CaYPt4Zn2 (P-6m2)

This crystal was derived from CaYPt4In2 (P-6m2) by replacing In by Zn.

We optimised the atoms and lattice with plane-wave r2SCAN, keeping the symmetry. For comparison we relaxed it with PBEsol and the machine-learned potential PET-OMat-S.

Computing times, on virtual CPUs of a shared AMD EPYC server
Method | k-points | One run
r2SCAN | 9×9×4 | 75 s on 1 CPU
PBEsol | 9×9×4 | 31 s on 1 CPU
r2SCAN+SOC | 9×9×4 | 84 s on 2 CPUs
HSE06 | 7×7×3 | 69 s on 4 CPUs
HSE12s | 7×7×3 | 60 s on 4 CPUs
PET-OMat-S | n/a | under 1 s on 1 CPU
One run is the wall time to compute the 8-atom cell from scratch, at fixed geometry with those k-points, plus any analysis of its bands, orbitals and charges, which differs between methods.

The resistivity is only the part that phonons cause in a perfect, ordered crystal, by the Boltzmann equation with harmonic phonons and no thermal expansion. In tests, half of 74 compounds measured 1.1 to 2 times r2SCAN's value, or 1.2 to 2.1 times PBEsol's, in part from their defects. A quarter measured more, carbides often several times as much, and a few about a third less than was computed. Spin-orbit coupling is left out, and can matter with Pt: in tests with Ta, W, Re, Ir and Pt, leaving it out put the resistivity 4 to 36% low. The mean over directions is the inverse of the mean conductivity, and is near a polycrystal's value.

Hexagonal, P-6m2 (No. 187), with a = 4.363 Å, c = 9.109 Å
Ca 1e (2/3, 1/3, 0)
Y 1b (0, 0, 1/2)
Zn 2h (1/3, 2/3, 0.247)
Pt 2i (2/3, 1/3, 0.336), 2g (0, 0, 0.181)

Formation energy (eV/atom): r2SCAN gives −0.898, PBEsol gives −0.784, PET-OMat-S gives −0.831
Volume per atom (Å³): r2SCAN gives 18.77, PBEsol gives 18.32, PET-OMat-S gives 19.29
Resistivity from phonons at 300 K (mean over directions), in μΩ cm: r2SCAN gives 23.8, PBEsol gives 21.5
Bulk modulus (GPa): PBEsol gives 104, PET-OMat-S gives 82

It has no band gap in r2SCAN. It has none in HSE06 or HSE12s either.

At 0 K, r2SCAN finds no imaginary vibration in a supercell of 144 atoms.